Ru2AgGa (I4/mmm)

Ru2AgGa was derived from Fe2ZnGa (I4/mmm) by replacing Fe by Ru, then replacing Zn by Ag.

How was it computed?
Structure relaxed by PBEsol in our DFT code. Also run on that structure: r2SCAN-L (VASP). Relaxed separately: the machine-learned potential PET-OMat-S and r2SCAN (our DFT code).

Computing times, on virtual CPUs of a shared AMD EPYC server
Method | k-points | One run
PBEsol (our DFT code) | 10×10×10 | 1.9 min on 1 CPU
r2SCAN-L (VASP) | 10×10×10 | not given
r2SCAN (our DFT code) | 10×10×10 | 1.7 min on 1 CPU
PET-OMat-S | n/a | under 1 s on 1 CPU
One run is the wall time to compute the 8-atom cell from scratch, at fixed geometry with those k-points, plus any analysis of its bands, orbitals and charges, which differs between methods.

A machine-learned potential finds that this structure, once disturbed, distorts and gains at least 53 meV per atom. r2SCAN-L is an orbital-free form of r2SCAN, which takes the density's Laplacian in place of the kinetic energy density. The density of states is a broadened average over interpolated bands, and can be 20% or more from the value at the Fermi level itself. The spins were started parallel, and another order may lie lower.

Where are the atoms?
Tetragonal, I4/mmm (No. 139), with a = 3.763 Å, c = 16.397 Å
Ru 4c (0, 1/2, 0), 4e (0, 0, 0.1153)
Ag 4d (0, 1/2, 1/4)
Ga 4e (0, 0, 0.3845)

What is known of its stability?
At 0 K, PBEsol finds no imaginary vibration at the zone centre, though r2SCAN finds almost no stiffness against one strain. In PBEsol it is unstable against its elements.

What does the calculation predict?
Formation energy (eV/atom): PBEsol gives 0.174, PET-OMat-S gives 0.162
Spin moment per atom (μB): PBEsol gives 0.08, r2SCAN-L gives 0.18, r2SCAN gives 0.33
Volume per atom (Å³): PBEsol gives 14.51, PET-OMat-S gives 15.14
Bulk modulus (GPa): PBEsol gives 183
Density of states at E_F (states/eV per atom): PBEsol gives 1.06, r2SCAN-L gives 0.86, r2SCAN gives 0.69
Shear modulus (GPa): PBEsol gives 26

It has no band gap in PBEsol, and the states at the Fermi level are mainly Ru d. The hybrid HSE06 in our DFT code has no result, as its electronic state failed the program's own checks.